Crystal record: Pt2HfTiO6 (R3)

Pt2HfTiO6 was built from Ni2HfTiO6 (R3; itself made from MnTiO3 by substitution) by replacing Ni by Pt.

How was it computed?
LDA: plane-wave DFT (VASP), gave the structure
MACE-MPA-0: machine-learned potential, relaxed for itself

Computing times, on virtual CPUs of a shared server
Method | k-points | One run
LDA (VASP) | 8×8×8 | 2.5 min on 4 CPUs
MACE-MPA-0 | n/a | under 1 s on 1 CPU
One run is the wall time to compute the 10-atom cell from scratch, at fixed geometry with those k-points, plus any analysis of its bands, orbitals and charges, which differs between methods.

A machine-learned potential finds that this structure, once disturbed, distorts and gains at least 155 meV per atom.

Where are the atoms?
The crystal is trigonal (R3). Its primitive cell in JSON:
{"lattice_angstrom": [[2.5474, 1.4707, 5.0584], [-2.5474, 1.4707, 5.0584], [0.0, -2.9414, 5.0584]], "species": ["O", "O", "O", "O", "O", "O", "Ti", "Pt", "Pt", "Hf"], "fractional": [[0.8896, 0.5826, 0.2273], [0.5826, 0.2273, 0.8896], [0.2273, 0.8896, 0.5826], [0.1091, 0.3346, 0.7279], [0.7279, 0.1091, 0.3346], [0.3346, 0.7279, 0.1091], [0.9816, 0.9816, 0.9816], [0.7862, 0.7862, 0.7862], [0.3034, 0.3034, 0.3034], [0.4905, 0.4905, 0.4905]]}

What does the calculation predict?
Property | Method and value
Formation energy (eV/atom) | LDA gives −2.032
Volume per atom (Å³) | LDA gives 11.37, MACE-MPA-0 gives 12.18
Bulk modulus (GPa) | MACE-MPA-0 gives 147

It has no band gap in LDA.

What is known of its stability?
At 0 K, MACE-MPA-0 finds it unstable, with imaginary vibration in a supercell of 80 atoms (down to 35i cm⁻¹).